Relaxed structures: Ag2SnTe3

In Ag2SnTe3, every Ag atom was replaced by Na, Cu or Au. Each began in the structure of Ag2SnTe3, and the atoms and the lattice relaxed within its symmetry.

Ag2SnTe3 (Cmc21), relaxed in PBEsol (VASP):
{"group": "Cmc2_1", "cell": {"a": 13.488, "b": 7.77, "c": 7.421}, "sites": [["Ag", "8b", 0.1664, 0.1641, 0.9993], ["Sn", "4a", 0, 0.328, 0.5213], ["Te", "4a", 0, 0.3233, 0.1342], ["Te", "8b", 0.1707, 0.1656, 0.6309]]}

Na2SnTe3 (Cmc21), relaxed in PBEsol (VASP):
{"group": "Cmc2_1", "cell": {"a": 15.404, "b": 9.028, "c": 6.617}, "sites": [["Na", "8b", 0.1658, 0.1533, 0.9227], ["Sn", "4a", 0, 0.3311, 0.4954], ["Te", "4a", 0, 0.3647, 0.9169], ["Te", "8b", 0.1521, 0.1929, 0.4132]]}

Cu2SnTe3 (Cmc21), relaxed in PBEsol (VASP):
{"group": "Cmc2_1", "cell": {"a": 12.853, "b": 7.39, "c": 7.085}, "sites": [["Cu", "8b", 0.1706, 0.1624, 0.0015], ["Sn", "4a", 0, 0.3223, 0.5166], ["Te", "4a", 0, 0.3015, 0.1109], ["Te", "8b", 0.1812, 0.1538, 0.6426]]}

Au2SnTe3 (Cmc21), relaxed in PBEsol (VASP):
{"group": "Cmc2_1", "cell": {"a": 13.408, "b": 7.742, "c": 7.359}, "sites": [["Au", "8b", 0.1687, 0.1653, 0.0005], ["Sn", "4a", 0, 0.3296, 0.4788], ["Te", "4a", 0, 0.3137, 0.8715], ["Te", "8b", 0.1738, 0.1597, 0.3665]]}

Na2SnTe3 (Cmc21), held on the lattice of Ag2SnTe3, relaxed in r2SCAN (VASP):
{"group": "Cmc2_1", "cell": {"a": 13.639, "b": 7.874, "c": 7.509}, "sites": [["Na", "8b", 0.1898, 0.006, 0.9316], ["Sn", "4a", 0, 0.4015, 0.528], ["Te", "4a", 0, 0.2661, 0.172], ["Te", "8b", 0.1698, 0.2923, 0.6763]]}

Na2SnTe3 (Cmc21), held on the lattice of Ag2SnTe3, relaxed in PBEsol (VASP):
{"group": "Cmc2_1", "cell": {"a": 13.488, "b": 7.771, "c": 7.421}, "sites": [["Na", "8b", 0.1809, 0.0059, 0.936], ["Sn", "4a", 0, 0.406, 0.5196], ["Te", "4a", 0, 0.2571, 0.1647], ["Te", "8b", 0.1705, 0.3001, 0.6798]]}
